Relaxed structures: CrMnRuSb

One point defect at a time was put into CrMnRuSb: Cr vacancy; Mn vacancy; Mn-on-Sb antisite. The perfect cell has 32 atoms. Its lattice was held, and the atoms relaxed.

CrMnRuSb (F-43m), spin-polarized, relaxed in r2SCAN:
{"group": "F-43m", "cell": {"a": 6.331}, "sites": [["Cr", "4a", 0, 0, 0], ["Mn", "4d", 0.25, 0.25, 0.75], ["Ru", "4b", 0, 0, 0.5], ["Sb", "4c", 0.25, 0.25, 0.25]]}

A neutral Cr vacancy in CrMnRuSb (F-43m), 32-atom cell, spin-polarized, relaxed in r2SCAN:
{"group": "F-43m", "cell": {"a": 12.662}, "sites": [["Cr", "4b", 0, 0, 0.5], ["Cr", "24g", 0, 0.25, 0.75], ["Mn", "16e", 0.118, 0.118, 0.118], ["Mn", "16e", 0.1253, 0.1253, 0.6253], ["Ru", "4c", 0.25, 0.25, 0.25], ["Ru", "4d", 0.25, 0.25, 0.75], ["Ru", "24f", 0, 0, 0.2552], ["Sb", "16e", 0.12, 0.12, 0.88], ["Sb", "16e", 0.1258, 0.1258, 0.3742]]}

A neutral Cr vacancy in CrMnRuSb (F-43m), 32-atom cell, spin-polarized, relaxed in PBEsol (doubtful):
{"group": "F-43m", "cell": {"a": 12.194}, "sites": [["Cr", "4b", 0, 0, 0.5], ["Cr", "24g", 0.0022, 0.25, 0.75], ["Mn", "16e", 0.1245, 0.1245, 0.1245], ["Mn", "16e", 0.1271, 0.1271, 0.6271], ["Ru", "4c", 0.25, 0.25, 0.25], ["Ru", "4d", 0.25, 0.25, 0.75], ["Ru", "24f", 0, 0, 0.255], ["Sb", "16e", 0.1182, 0.1182, 0.8818], ["Sb", "16e", 0.1257, 0.1257, 0.3743]]}

A neutral Mn vacancy in CrMnRuSb (F-43m), 32-atom cell, spin-polarized, relaxed in r2SCAN:
{"group": "F-43m", "cell": {"a": 12.662}, "sites": [["Cr", "16e", 0.1249, 0.1249, 0.1249], ["Cr", "16e", 0.1331, 0.1331, 0.6331], ["Mn", "4c", 0.25, 0.25, 0.25], ["Mn", "24f", 0, 0, 0.2525], ["Ru", "16e", 0.1204, 0.1204, 0.8796], ["Ru", "16e", 0.125, 0.125, 0.375], ["Sb", "4a", 0, 0, 0], ["Sb", "4b", 0, 0, 0.5], ["Sb", "24g", 0.0011, 0.25, 0.75]]}

A neutral Mn vacancy in CrMnRuSb (F-43m), 32-atom cell, spin-polarized, relaxed in PBEsol (doubtful):
{"group": "F-43m", "cell": {"a": 12.194}, "sites": [["Cr", "16e", 0.1235, 0.1235, 0.6235], ["Cr", "16e", 0.1262, 0.1262, 0.1262], ["Mn", "4c", 0.25, 0.25, 0.25], ["Mn", "24f", 0, 0, 0.2497], ["Ru", "16e", 0.1224, 0.1224, 0.8776], ["Ru", "16e", 0.1251, 0.1251, 0.3749], ["Sb", "4a", 0, 0, 0], ["Sb", "4b", 0, 0, 0.5], ["Sb", "24g", 0.0038, 0.25, 0.75]]}

A neutral Mn-on-Sb antisite in CrMnRuSb (F-43m), 32-atom cell, spin-polarized, relaxed in r2SCAN:
{"group": "F-43m", "cell": {"a": 12.662}, "sites": [["Cr", "16e", 0.124, 0.124, 0.124], ["Cr", "16e", 0.1243, 0.1243, 0.6243], ["Mn", "4a", 0, 0, 0], ["Mn", "4c", 0.25, 0.25, 0.25], ["Mn", "4d", 0.25, 0.25, 0.75], ["Mn", "24f", 0, 0, 0.2454], ["Ru", "16e", 0.1253, 0.1253, 0.3747], ["Ru", "16e", 0.1256, 0.1256, 0.8744], ["Sb", "4b", 0, 0, 0.5], ["Sb", "24g", 0.0004, 0.25, 0.75]]}

A neutral Mn-on-Sb antisite in CrMnRuSb (F-43m), 32-atom cell, spin-polarized, relaxed in PBEsol (doubtful):
{"group": "F-43m", "cell": {"a": 12.194}, "sites": [["Cr", "16e", 0.1182, 0.1182, 0.1182], ["Cr", "16e", 0.1251, 0.1251, 0.6251], ["Mn", "4a", 0, 0, 0], ["Mn", "4c", 0.25, 0.25, 0.25], ["Mn", "4d", 0.25, 0.25, 0.75], ["Mn", "24f", 0, 0, 0.2458], ["Ru", "16e", 0.1239, 0.1239, 0.8761], ["Ru", "16e", 0.1248, 0.1248, 0.3752], ["Sb", "4b", 0, 0, 0.5], ["Sb", "24g", 0.0002, 0.25, 0.25]]}
